CoFeZn2 (P4/mmm)

CoFeZn2 was modelled from CoCuZn2 (P4/mmm; itself made from NiZn by substitution) by replacing Cu by Fe.

VASP relaxed the cell in PBE, with PBE PAW potentials (Fe, Co, Zn), a 500 eV cutoff, Gaussian smearing of 0.1 eV. A copy was also relaxed with the machine-learned potential PET-OMat-S.

Computing times, on virtual CPUs of a shared server
Method | k-points | One run
PBE (VASP) | 14×14×7 | 3.9 min on 1 CPU
PET-OMat-S | n/a | under 1 s on 1 CPU
One run is the wall time to compute the 4-atom cell from scratch, at fixed geometry with those k-points, plus any analysis of its bands, orbitals and charges, which differs between methods.

The cell's proportions changed by 34% as it relaxed. The density of states is a broadened average over interpolated bands, and can be 20% or more from the value at the Fermi level itself. The Fermi velocity is from interpolated bands, which at times puts it 10 to 20% too low. The spins were started parallel, and another order may lie lower.

The crystal is tetragonal (P4/mmm). Its primitive cell in fractional coordinates:
a, b, c = 2.581, 2.581, 7.499 Å; α, β, γ = 90°, 90°, 90°
Co 0 0 0.5
Fe 0 0 0
Zn 0.5 0.5 0.2557
Zn 0.5 0.5 0.7443

Formation energy (eV/atom): PBE gives 0.027, PET-OMat-S gives 0.020
Spin moment per atom (μB): PBE gives 0.89
Volume per atom (Å³): PBE gives 12.49, PET-OMat-S gives 12.43
Bulk modulus (GPa): PET-OMat-S gives 133
Density of states at E_F (states/eV per atom): PBE gives 1.14
Mean Fermi velocity (10⁵ m/s): PBE gives 2.3

It has no band gap in PBE, and the states at the Fermi level are mainly Co d and Fe d.

At 0 K, PET-OMat-S finds no imaginary vibration in a supercell of 64 atoms. In PBE it is unstable against its elements.